Relaxed structures: Sc5N3P2

In Sc5N3P2, every Sc atom was replaced by Al or Y. Each began in the structure of Sc5N3P2, and the atoms and the lattice relaxed within its symmetry.

Y5N3P2 (R-3m), held on the lattice of Sc5N3P2, relaxed in LDA (Quantum ESPRESSO):
{"group": "R-3m", "cell": {"a": 3.263, "c": 42.897}, "sites": [["N", "3b", 0, 0, 0.5], ["N", "6c", 0, 0, 0.3033], ["P", "6c", 0, 0, 0.0983], ["Y", "3a", 0, 0, 0], ["Y", "6c", 0, 0, 0.196], ["Y", "6c", 0, 0, 0.3924]]}
